Relaxed structures: LaYO3

Films of LaYO3 with (001) faces were cut to different thicknesses. Each has the bulk's composition, and bare surfaces. Indices refer to the conventional cell of the ordered crystal (C2/m). The in-plane lattice was held at the bulk's, and all atoms relaxed.

LaYO3 (C2/m), relaxed in LDA:
{"group": "C2/m", "cell": {"a": 13.236, "b": 3.729, "c": 6.555, "beta": 119.28}, "sites": [["La", "4i", 0.134, 0, 0.7899], ["O", "4i", 0.067, 0, 0.3909], ["O", "4i", 0.0826, 0.5, 0.9272], ["O", "4i", 0.2449, 0.5, 0.7081], ["Y", "4i", 0.1226, 0.5, 0.2945]]}

The (001) surface of LaYO3 (C2/m), 5.7 Å film, relaxed in LDA:
10
Lattice="6.8754 0 0 -1.0113 3.5894 0 0 0 17.8858" pbc="T T F"
O 5.32 1.499 6.641
La 3.666 2.97 7.191
O 2.269 0.639 7.72
Y 0.175 1.986 7.924
O 5.539 3.498 8.49
O 3.104 2.812 9.396
Y 2.604 0.734 9.962
O 0.51 2.081 10.165
La 4.976 3.339 10.695
O 4.335 1.221 11.244

The (001) surface of LaYO3 (C2/m), 11.4 Å film, relaxed in LDA:
20
Lattice="6.8754 0 0 -1.0113 3.5894 0 0 0 23.6037" pbc="T T F"
O 5.305 1.495 6.648
La 3.662 2.969 7.228
O 2.291 0.645 7.75
Y 0.204 1.995 7.894
O 5.562 3.504 8.428
O 3.147 2.824 9.51
Y 2.655 0.748 10.088
O 0.445 2.063 10.152
La 5.112 3.378 10.641
O 4.539 1.279 11.398
O 2.029 0.572 12.206
La 0.445 2.062 12.962
Y 3.913 1.103 13.516
O 5.112 3.378 13.451
O 2.41 2.616 14.094
O -0.004 1.936 15.176
Y 5.353 3.445 15.71
O 4.278 1.205 15.853
La 1.896 2.471 16.376
O 1.263 0.356 16.955

The (001) surface of LaYO3 (C2/m), 17.2 Å film, relaxed in LDA:
30
Lattice="6.8754 0 0 -1.0113 3.5894 0 0 0 29.3216" pbc="T T F"
O 5.304 1.495 6.652
La 3.66 2.968 7.233
O 2.291 0.645 7.755
Y 0.204 1.995 7.895
O 5.563 3.504 8.428
O 3.147 2.824 9.513
Y 2.655 0.748 10.093
O 0.44 2.061 10.156
La 5.123 3.381 10.639
O 4.541 1.28 11.389
O 2.013 0.567 12.209
La 0.437 2.06 12.995
Y 3.937 1.109 13.493
O 5.124 3.381 13.469
O 2.426 2.621 14.043
O 0.046 1.95 15.279
Y 5.41 3.461 15.829
O 4.223 1.19 15.853
La 2.035 2.51 16.327
O 1.47 0.414 17.113
O 4.806 3.291 17.933
La 4.224 1.19 18.682
Y 0.828 0.233 19.228
O 2.031 2.509 19.166
O 6.2 1.747 19.808
O 3.784 1.066 20.893
Y 2.268 2.576 21.426
O 1.193 0.336 21.567
La 5.687 1.602 22.089
O 4.043 3.076 22.669

The (001) surface of LaYO3 (C2/m), 22.9 Å film, relaxed in LDA:
40
Lattice="6.8754 0 0 -1.0113 3.5894 0 0 0 35.0394" pbc="T T F"
O 5.303 1.494 6.652
La 3.659 2.968 7.232
O 2.29 0.645 7.754
Y 0.204 1.995 7.895
O 5.562 3.504 8.427
O 3.147 2.824 9.514
Y 2.654 0.748 10.094
O 0.44 2.061 10.154
La 5.123 3.381 10.638
O 4.542 1.28 11.389
O 2.011 0.567 12.209
La 0.435 2.06 12.998
Y 3.937 1.109 13.491
O 5.123 3.381 13.472
O 2.427 2.621 14.041
O 0.046 1.95 15.282
Y 5.41 3.461 15.834
O 4.218 1.189 15.855
La 2.046 2.514 16.322
O 1.472 0.415 17.104
O 4.789 3.287 17.936
La 4.216 1.188 18.717
Y 0.852 0.24 19.205
O 2.043 2.513 19.184
O 6.216 1.751 19.758
O 3.835 1.081 20.999
Y 2.324 2.592 21.548
O 1.139 0.321 21.568
La 5.827 1.642 22.041
O 4.251 3.135 22.831
O 1.72 2.422 23.651
La 1.138 0.321 24.401
O 5.822 1.64 24.885
Y 3.608 2.954 24.946
O 3.115 0.878 25.525
O 0.7 0.197 26.612
Y 6.058 1.707 27.145
O 3.972 3.056 27.285
La 2.603 0.733 27.807
O 0.958 2.207 28.388
